AgCdVF6 (P-31c)

The starting structure is that of LiCdCoF6 (P-31c), with Co replaced by V, and Li replaced by Ag.

VASP relaxed the atoms and the lattice in PBE+U, with PBE PAW potentials (F, V_pv, Ag, Cd), a 520 eV cutoff, Gaussian smearing of 0.05 eV, U = 3.25 eV on V d and 5×5×3 k-points along the computed cell's own vectors. r2SCAN was run once at that geometry, with no U, from the same starting spins. The spins are collinear and spin–orbit coupling is left out, so no moment has an orbital part. An atom's moment is the part within a sphere round it, so the atoms' moments needn't add up to the cell's. In a test, such moments on V to Ni lay typically 0.2 to 0.4 μB from measured ordered moments. In a test, a search of spin orders like the one below ended with antiparallel spins for three in four known antiferromagnets, and with parallel ones for seven in eight ferromagnets.

Computing times, on virtual CPUs of a shared Intel Xeon server
Method | k-points | Work | Runs | Total CPU time
PBE+U (VASP) | 5×5×3 | 1 cell of 18 atoms, relaxed | 3 | 55 min
r2SCAN (VASP) | 5×5×3 | 1 cell of 18 atoms, fixed geometry | 1 | 55 min
A total includes any relaxation, mostly from another method's geometry, and further runs for band edges, spin states, other properties or references, whose cells and meshes can differ.

The PBE+U formation energy is against the pure elements, each relaxed by the same method but with no U on V. It includes the fitted corrections of Wang et al. (2021) that the Materials Project uses: −0.462 eV for each F and −1.700 eV for each V. In a test on known compounds, such values lay typically 0.05 eV per atom from measured enthalpies, and over 0.18 in one case of ten. It doesn't show whether the crystal is stable against other compounds.

The crystal is trigonal (P-31c). Its 18-atom cell in fractional coordinates:
a, b, c = 5.728, 5.728, 9.352 Å; α, β, γ = 90°, 90°, 120°
F 0.9384 0.6304 0.3719
F 0.692 0.0616 0.3719
F 0.0616 0.3696 0.6281
F 0.6304 0.9384 0.8719
F 0.308 0.3696 0.8719
F 0.6304 0.692 0.6281
F 0.3696 0.0616 0.1281
F 0.9384 0.308 0.1281
F 0.0616 0.692 0.8719
F 0.308 0.9384 0.6281
F 0.3696 0.308 0.3719
F 0.692 0.6304 0.1281
V 0.6667 0.3333 0.25
V 0.3333 0.6667 0.75
Ag 0.3333 0.6667 0.25
Ag 0.6667 0.3333 0.75
Cd 0 0 0
Cd 0 0 0.5

Spin moments in μB, in the same order of atoms:
PBE+U: 0.00 0.00 0.00 0.00 0.00 0.00 0.00 0.00 0.00 0.00 0.00 0.00 1.89 1.89 0.00 0.00 0.00 0.00
r2SCAN: 0.00 0.00 0.00 0.00 0.00 0.00 0.00 0.00 0.00 0.00 0.00 0.00 1.85 1.85 0.00 0.00 0.00 0.00

Net spin moment of the 18-atom cell: PBE+U gives 4.00 μB, r2SCAN gives 4.00 μB
Formation energy: PBE+U gives −2.510 eV/atom
Volume: PBE+U gives 14.76 Å³ per atom

In PBE+U the state given has parallel spins, and a gap at the computed k-points. Its spins started with sizes of 3 μB on V. The crystal was first relaxed from a start with parallel spins, and one other pattern of signs was then tried at that geometry. The first state is the one given. The other had antiparallel spins that cancel, and lay within 1 meV per atom of V of it, above or below. So small a difference leaves the true order open. The relaxation kept the symmetry of the atoms and their starting spins. Any distortions of under 0.02 Å were then averaged out.